Relaxed structures: W2Mo2STe7

One point defect at a time was put into W2Mo2STe7: Te vacancy (site 6 of 7); W vacancy (10-fold site). The perfect cell has 24 atoms. Its lattice was held, and the atoms relaxed.

W2Mo2STe7 (Pm), relaxed in rev-vdW-DF2 (VASP):
{"group": "Pm", "cell": {"a": 6.035, "b": 3.489, "c": 14.006, "beta": 90.15}, "sites": [["Mo", "1b", 0.1654, 0.5, 0.7485], ["Mo", "1b", 0.8219, 0.5, 0.2559], ["S", "1a", 0.6686, 0, 0.3601], ["Te", "1a", 0.3315, 0, 0.8799], ["Te", "1a", 0.3321, 0, 0.6179], ["Te", "1a", 0.6695, 0, 0.1198], ["Te", "1b", 0.1659, 0.5, 0.1285], ["Te", "1b", 0.1667, 0.5, 0.3859], ["Te", "1b", 0.8302, 0.5, 0.6173], ["Te", "1b", 0.8343, 0.5, 0.88], ["W", "1a", 0.3484, 0, 0.257], ["W", "1a", 0.6655, 0, 0.7493]]}

A neutral Te vacancy (site 6 of 7) in W2Mo2STe7 (Pm), 24-atom cell, relaxed in rev-vdW-DF2 (VASP):
23
Lattice="-6.0355 -3.4894 -0.0074 6.0355 -3.4894 0.0074 0.0198 3.4894 14.0063" pbc="T T T"
Te 2.014 -3.489 1.667
Te -1.012 -5.235 1.798
Te -1.012 -1.744 1.798
Mo 1.142 -5.314 3.576
W -2.222 -3.489 3.586
W 3.929 -3.489 3.6
Mo 1.142 -1.665 3.576
S 1.962 -3.489 5.005
S 1.991 0 5.115
Te -0.983 -1.778 5.363
Te 5.053 -1.712 5.37
Te -4.996 -1.747 8.646
Te -1.989 -3.489 8.664
Te 1.039 -1.743 8.654
Te -1.984 0 8.657
Mo -0.977 -1.743 10.493
W -3.998 0 10.491
W 2.034 0 10.509
Mo -0.977 1.743 10.493
Te 1.025 -1.751 12.339
Te -1.986 0 12.331
Te 4.055 0 12.334
Te 1.025 1.751 12.339

A neutral W vacancy (10-fold site) in W2Mo2STe7 (Pm), 24-atom cell, relaxed in rev-vdW-DF2 (VASP):
23
Lattice="-6.0355 -3.4894 -0.0074 6.0355 -3.4894 0.0074 0.0198 3.4894 14.0063" pbc="T T T"
Te -4.37 -3.489 1.473
Te 1.993 -3.489 1.668
Te -1.092 -5.099 1.944
Te -1.092 -1.88 1.944
Mo 1.16 -5.28 3.611
W 3.896 -3.489 3.595
Mo 1.16 -1.698 3.611
S -3.74 -3.489 4.72
S 2.026 -3.489 5.053
Te -0.844 -1.559 5.449
Te 5.191 -1.93 5.456
Te -1.999 -3.489 8.648
Te -5.012 -1.746 8.653
Te 1.024 -1.743 8.66
Te -2.025 0 8.669
Mo -1.005 -1.745 10.486
W -4.028 0 10.508
W 2.035 0 10.499
Mo -1.005 1.745 10.486
Te 0.996 -1.731 12.328
Te -2.007 0 12.331
Te 4.043 0 12.348
Te 0.996 1.731 12.328
